Tetragonal VSi2C3 from first principles

VSi2C3 was derived from MoSi2C3 (I-4m2; itself made from SiC by substitution) by replacing Mo by V.

GPAW relaxed the cell in PBEsol, with GPAW's PBE PAW data sets, plane waves to 550 eV, Gaussian smearing of 0.1 eV. A copy was also relaxed with the machine-learned potential MACE-MPA-0.

Computing times, on virtual CPUs of a shared server
Method | k-points | One run
PBEsol (GPAW) | 13×13×13 | 8.9 min on 8 CPUs
MACE-MPA-0 | n/a | under 1 s on 1 CPU
One run is the wall time to compute the 6-atom cell from scratch, at fixed geometry with those k-points, plus any analysis of its bands, orbitals and charges, which differs between methods.

The density of states is a broadened average over interpolated bands, and can be 20% or more from the value at the Fermi level itself. The formation energy's elemental references include diamond-cubic C. The spins were started parallel, and another order may lie lower.

data_VSi2C3
_symmetry_space_group_name_H-M 'I-4m2'
_symmetry_Int_Tables_number 119
_cell_length_a 3.109
_cell_length_b 3.109
_cell_length_c 13.39
_cell_angle_alpha 90
_cell_angle_beta 90
_cell_angle_gamma 90
loop_
_atom_site_label
_atom_site_fract_x
_atom_site_fract_y
_atom_site_fract_z
C1 0 0 0.1623
C2 0 0 0.5
Si1 0 0.5 0.0826
V1 0.5 0 0.25

Property | PBEsol | MACE-MPA-0
Formation energy (eV/atom) | 0.064 | −0.048
Spin moment per atom (μB) | 0.09 | n/a
Volume per atom (Å³) | 10.78 | 10.92
Bulk modulus (GPa) | n/a | 191
Density of states at E_F (states/eV per atom) | 0.42 | n/a

It has no band gap in PBEsol, and the states at the Fermi level are mainly V d. In VASP, PBEsol gives a spin moment per atom of 0.00 μB.

At 0 K, MACE-MPA-0 finds no imaginary vibration in a supercell of 24 atoms. In PBEsol it is unstable against its elements.